Relaxed structures: Pb2Fe2OS2F2

Biaxial strain was applied to Pb2Fe2OS2F2 in the (001) plane. Positive strain is tensile. The atoms and the rest of the lattice relaxed, so that the only stress is the imposed one.

Pb2Fe2OS2F2 (I4/mmm), spin-polarized, relaxed in BEEF-vdW (VASP):
{"group": "I4/mmm", "cell": {"a": 4.038, "c": 18.963}, "sites": [["F", "4d", 0, 0.5, 0.25], ["Fe", "4c", 0, 0.5, 0], ["O", "2a", 0, 0, 0], ["Pb", "4e", 0, 0, 0.1667], ["S", "4e", 0, 0, 0.4101]]}

Pb2Fe2OS2F2 (I4/mmm), spin-polarized, relaxed in HISS (our DFT code):
{"group": "I4/mmm", "cell": {"a": 4.028, "c": 18.527}, "sites": [["F", "4d", 0, 0.5, 0.25], ["Fe", "4c", 0, 0.5, 0], ["O", "2a", 0, 0, 0], ["Pb", "4e", 0, 0, 0.1683], ["S", "4e", 0, 0, 0.4072]]}

Pb2Fe2OS2F2 (I4/mmm), -1% biaxial strain in the (001) plane, spin-polarized, relaxed in r2SCAN (our DFT code):
{"group": "I4/mmm", "cell": {"a": 3.953, "c": 18.813}, "sites": [["F", "4d", 0, 0.5, 0.25], ["Fe", "4c", 0, 0.5, 0], ["O", "2a", 0, 0, 0], ["Pb", "4e", 0, 0, 0.1676], ["S", "4e", 0, 0, 0.4096]]}

Pb2Fe2OS2F2 (I4/mmm), -1% biaxial strain in the (001) plane, spin-polarized, relaxed in PBEsol (our DFT code):
{"group": "I4/mmm", "cell": {"a": 3.868, "c": 18.752}, "sites": [["F", "4d", 0, 0.5, 0.25], ["Fe", "4c", 0, 0.5, 0], ["O", "2a", 0, 0, 0], ["Pb", "4e", 0, 0, 0.1658], ["S", "4e", 0, 0, 0.4125]]}

Pb2Fe2OS2F2 (I4/mmm), -1% biaxial strain in the (001) plane, spin-polarized, relaxed in BEEF-vdW (VASP):
{"group": "I4/mmm", "cell": {"a": 3.998, "c": 19.158}, "sites": [["F", "4d", 0, 0.5, 0.25], ["Fe", "4c", 0, 0.5, 0], ["O", "2a", 0, 0, 0], ["Pb", "4e", 0, 0, 0.1668], ["S", "4e", 0, 0, 0.4103]]}

Pb2Fe2OS2F2 (I4/mmm), -1% biaxial strain in the (001) plane, spin-polarized, relaxed in HISS (our DFT code):
{"group": "I4/mmm", "cell": {"a": 3.987, "c": 18.725}, "sites": [["F", "4d", 0, 0.5, 0.25], ["Fe", "4c", 0, 0.5, 0], ["O", "2a", 0, 0, 0], ["Pb", "4e", 0, 0, 0.1682], ["S", "4e", 0, 0, 0.4074]]}

Pb2Fe2OS2F2 (I4/mmm), -1% biaxial strain in the (001) plane, spin-polarized, relaxed in HSE06 (our DFT code):
{"group": "I4/mmm", "cell": {"a": 3.993, "c": 18.759}, "sites": [["F", "4d", 0, 0.5, 0.25], ["Fe", "4c", 0, 0.5, 0], ["O", "2a", 0, 0, 0], ["Pb", "4e", 0, 0, 0.1677], ["S", "4e", 0, 0, 0.4084]]}

Pb2Fe2OS2F2 (I4/mmm), -2% biaxial strain in the (001) plane, spin-polarized, relaxed in r2SCAN (our DFT code):
{"group": "I4/mmm", "cell": {"a": 3.913, "c": 19.031}, "sites": [["F", "4d", 0, 0.5, 0.25], ["Fe", "4c", 0, 0.5, 0], ["O", "2a", 0, 0, 0], ["Pb", "4e", 0, 0, 0.1676], ["S", "4e", 0, 0, 0.4097]]}

Pb2Fe2OS2F2 (I4/mmm), -2% biaxial strain in the (001) plane, spin-polarized, relaxed in PBEsol (our DFT code):
{"group": "I4/mmm", "cell": {"a": 3.828, "c": 18.951}, "sites": [["F", "4d", 0, 0.5, 0.25], ["Fe", "4c", 0, 0.5, 0], ["O", "2a", 0, 0, 0], ["Pb", "4e", 0, 0, 0.1658], ["S", "4e", 0, 0, 0.4129]]}

Pb2Fe2OS2F2 (I4/mmm), -2% biaxial strain in the (001) plane, spin-polarized, relaxed in BEEF-vdW (VASP):
{"group": "I4/mmm", "cell": {"a": 3.958, "c": 19.361}, "sites": [["F", "4d", 0, 0.5, 0.25], ["Fe", "4c", 0, 0.5, 0], ["O", "2a", 0, 0, 0], ["Pb", "4e", 0, 0, 0.1668], ["S", "4e", 0, 0, 0.4105]]}

Pb2Fe2OS2F2 (I4/mmm), -2% biaxial strain in the (001) plane, spin-polarized, relaxed in HISS (our DFT code):
{"group": "I4/mmm", "cell": {"a": 3.947, "c": 18.92}, "sites": [["F", "4d", 0, 0.5, 0.25], ["Fe", "4c", 0, 0.5, 0], ["O", "2a", 0, 0, 0], ["Pb", "4e", 0, 0, 0.1682], ["S", "4e", 0, 0, 0.4075]]}

Pb2Fe2OS2F2 (I4/mmm), -2% biaxial strain in the (001) plane, spin-polarized, relaxed in HSE06 (our DFT code):
{"group": "I4/mmm", "cell": {"a": 3.953, "c": 18.955}, "sites": [["F", "4d", 0, 0.5, 0.25], ["Fe", "4c", 0, 0.5, 0], ["O", "2a", 0, 0, 0], ["Pb", "4e", 0, 0, 0.1677], ["S", "4e", 0, 0, 0.4085]]}

Pb2Fe2OS2F2 (I4/mmm), -3% biaxial strain in the (001) plane, spin-polarized, relaxed in r2SCAN (our DFT code):
{"group": "I4/mmm", "cell": {"a": 3.873, "c": 19.256}, "sites": [["F", "4d", 0, 0.5, 0.25], ["Fe", "4c", 0, 0.5, 0], ["O", "2a", 0, 0, 0], ["Pb", "4e", 0, 0, 0.1677], ["S", "4e", 0, 0, 0.4099]]}

Pb2Fe2OS2F2 (I4/mmm), -3% biaxial strain in the (001) plane, spin-polarized, relaxed in PBEsol (our DFT code):
{"group": "I4/mmm", "cell": {"a": 3.789, "c": 19.116}, "sites": [["F", "4d", 0, 0.5, 0.25], ["Fe", "4c", 0, 0.5, 0], ["O", "2a", 0, 0, 0], ["Pb", "4e", 0, 0, 0.1658], ["S", "4e", 0, 0, 0.4135]]}

Pb2Fe2OS2F2 (I4/mmm), -3% biaxial strain in the (001) plane, spin-polarized, relaxed in BEEF-vdW (VASP):
{"group": "I4/mmm", "cell": {"a": 3.918, "c": 19.564}, "sites": [["F", "4d", 0, 0.5, 0.25], ["Fe", "4c", 0, 0.5, 0], ["O", "2a", 0, 0, 0], ["Pb", "4e", 0, 0, 0.1669], ["S", "4e", 0, 0, 0.4108]]}

Pb2Fe2OS2F2 (I4/mmm), -3% biaxial strain in the (001) plane, spin-polarized, relaxed in HISS (our DFT code):
{"group": "I4/mmm", "cell": {"a": 3.907, "c": 19.123}, "sites": [["F", "4d", 0, 0.5, 0.25], ["Fe", "4c", 0, 0.5, 0], ["O", "2a", 0, 0, 0], ["Pb", "4e", 0, 0, 0.1682], ["S", "4e", 0, 0, 0.4077]]}

Pb2Fe2OS2F2 (I4/mmm), -3% biaxial strain in the (001) plane, spin-polarized, relaxed in HSE06 (our DFT code):
{"group": "I4/mmm", "cell": {"a": 3.913, "c": 19.157}, "sites": [["F", "4d", 0, 0.5, 0.25], ["Fe", "4c", 0, 0.5, 0], ["O", "2a", 0, 0, 0], ["Pb", "4e", 0, 0, 0.1677], ["S", "4e", 0, 0, 0.4087]]}

Pb2Fe2OS2F2 (I4/mmm), -3% biaxial strain in the (001) plane, other dimensions held, spin-polarized, relaxed in r2SCAN (our DFT code):
{"group": "I4/mmm", "cell": {"a": 3.873, "c": 18.603}, "sites": [["F", "4d", 0, 0.5, 0.25], ["Fe", "4c", 0, 0.5, 0], ["O", "2a", 0, 0, 0], ["Pb", "4e", 0, 0, 0.1668], ["S", "4e", 0, 0, 0.4086]]}

Pb2Fe2OS2F2 (I4/mmm), -3% biaxial strain in the (001) plane, other dimensions held, spin-polarized, relaxed in PBEsol (our DFT code):
{"group": "I4/mmm", "cell": {"a": 3.789, "c": 18.565}, "sites": [["F", "4d", 0, 0.5, 0.25], ["Fe", "4c", 0, 0.5, 0], ["O", "2a", 0, 0, 0], ["Pb", "4e", 0, 0, 0.1644], ["S", "4e", 0, 0, 0.4133]]}

Pb2Fe2OS2F2 (I4/mmm), -3% biaxial strain in the (001) plane, other dimensions held, spin-polarized, relaxed in BEEF-vdW (VASP):
{"group": "I4/mmm", "cell": {"a": 3.918, "c": 18.959}, "sites": [["F", "4d", 0, 0.5, 0.25], ["Fe", "4c", 0, 0.5, 0], ["O", "2a", 0, 0, 0], ["Pb", "4e", 0, 0, 0.1659], ["S", "4e", 0, 0, 0.4101]]}

Pb2Fe2OS2F2 (I4/mmm), -3% biaxial strain in the (001) plane, other dimensions held, spin-polarized, relaxed in HISS (our DFT code):
{"group": "I4/mmm", "cell": {"a": 3.907, "c": 18.53}, "sites": [["F", "4d", 0, 0.5, 0.25], ["Fe", "4c", 0, 0.5, 0], ["O", "2a", 0, 0, 0], ["Pb", "4e", 0, 0, 0.1674], ["S", "4e", 0, 0, 0.4066]]}

Pb2Fe2OS2F2 (I4/mmm), -3% biaxial strain in the (001) plane, other dimensions held, spin-polarized, relaxed in HSE06 (our DFT code):
{"group": "I4/mmm", "cell": {"a": 3.913, "c": 18.566}, "sites": [["F", "4d", 0, 0.5, 0.25], ["Fe", "4c", 0, 0.5, 0], ["O", "2a", 0, 0, 0], ["Pb", "4e", 0, 0, 0.1669], ["S", "4e", 0, 0, 0.4076]]}
